Relaxed structures: Sc2InS

In Sc2InS, every Sc atom was replaced by Y or Lu. Each began in the structure of Sc2InS, and the atoms and the lattice relaxed within its symmetry.

Sc2InS (R-3m), relaxed in SOGGA (VASP):
{"group": "R-3m", "cell": {"a": 3.508, "c": 22.6}, "sites": [["In", "3a", 0, 0, 0], ["S", "3b", 0, 0, 0.5], ["Sc", "6c", 0, 0, 0.2318]]}

Sc2InS (R-3m), relaxed in r2SCAN+rVV10 (our DFT code):
{"group": "R-3m", "cell": {"a": 3.558, "c": 22.606}, "sites": [["In", "3a", 0, 0, 0], ["S", "3b", 0, 0, 0.5], ["Sc", "6c", 0, 0, 0.2327]]}

Y2InS (R-3m), relaxed in PBEsol (our DFT code):
{"group": "R-3m", "cell": {"a": 3.775, "c": 23.486}, "sites": [["In", "3a", 0, 0, 0], ["S", "3b", 0, 0, 0.5], ["Y", "6c", 0, 0, 0.2343]]}

Y2InS (R-3m), relaxed in SOGGA (VASP):
{"group": "R-3m", "cell": {"a": 3.752, "c": 23.543}, "sites": [["In", "3a", 0, 0, 0], ["S", "3b", 0, 0, 0.5], ["Y", "6c", 0, 0, 0.234]]}

Y2InS (R-3m), relaxed in r2SCAN+rVV10 (our DFT code):
{"group": "R-3m", "cell": {"a": 3.831, "c": 23.378}, "sites": [["In", "3a", 0, 0, 0], ["S", "3b", 0, 0, 0.5], ["Y", "6c", 0, 0, 0.2359]]}

Y2InS (R-3m), relaxed in HSE06 (our DFT code):
{"group": "R-3m", "cell": {"a": 3.835, "c": 23.471}, "sites": [["In", "3a", 0, 0, 0], ["S", "3b", 0, 0, 0.5], ["Y", "6c", 0, 0, 0.235]]}

Lu2InS (R-3m), relaxed in PBEsol (our DFT code):
{"group": "R-3m", "cell": {"a": 3.64, "c": 23.273}, "sites": [["In", "3a", 0, 0, 0], ["Lu", "6c", 0, 0, 0.2339], ["S", "3b", 0, 0, 0.5]]}

Lu2InS (R-3m), relaxed in SOGGA (VASP):
{"group": "R-3m", "cell": {"a": 3.623, "c": 23.34}, "sites": [["In", "3a", 0, 0, 0], ["Lu", "6c", 0, 0, 0.2338], ["S", "3b", 0, 0, 0.5]]}

Lu2InS (R-3m), relaxed in r2SCAN+rVV10 (our DFT code):
{"group": "R-3m", "cell": {"a": 3.676, "c": 23.224}, "sites": [["In", "3a", 0, 0, 0], ["Lu", "6c", 0, 0, 0.2348], ["S", "3b", 0, 0, 0.5]]}

Lu2InS (R-3m), relaxed in HSE06 (our DFT code):
{"group": "R-3m", "cell": {"a": 3.716, "c": 23.376}, "sites": [["In", "3a", 0, 0, 0], ["Lu", "6c", 0, 0, 0.2347], ["S", "3b", 0, 0, 0.5]]}

Y2InS (R-3m), held on the lattice of Sc2InS, relaxed in r2SCAN (our DFT code):
{"group": "R-3m", "cell": {"a": 3.573, "c": 22.661}, "sites": [["In", "3a", 0, 0, 0], ["S", "3b", 0, 0, 0.5], ["Y", "6c", 0, 0, 0.2372]]}

Y2InS (R-3m), held on the lattice of Sc2InS, relaxed in PBEsol (our DFT code):
{"group": "R-3m", "cell": {"a": 3.524, "c": 22.544}, "sites": [["In", "3a", 0, 0, 0], ["S", "3b", 0, 0, 0.5], ["Y", "6c", 0, 0, 0.2365]]}

Y2InS (R-3m), held on the lattice of Sc2InS, relaxed in SOGGA (VASP):
{"group": "R-3m", "cell": {"a": 3.508, "c": 22.6}, "sites": [["In", "3a", 0, 0, 0], ["S", "3b", 0, 0, 0.5], ["Y", "6c", 0, 0, 0.2362]]}

Y2InS (R-3m), held on the lattice of Sc2InS, relaxed in r2SCAN+rVV10 (our DFT code):
{"group": "R-3m", "cell": {"a": 3.558, "c": 22.606}, "sites": [["In", "3a", 0, 0, 0], ["S", "3b", 0, 0, 0.5], ["Y", "6c", 0, 0, 0.2373]]}

Y2InS (R-3m), held on the lattice of Sc2InS, relaxed in HSE06 (our DFT code):
{"group": "R-3m", "cell": {"a": 3.565, "c": 22.635}, "sites": [["In", "3a", 0, 0, 0], ["S", "3b", 0, 0, 0.5], ["Y", "6c", 0, 0, 0.2366]]}
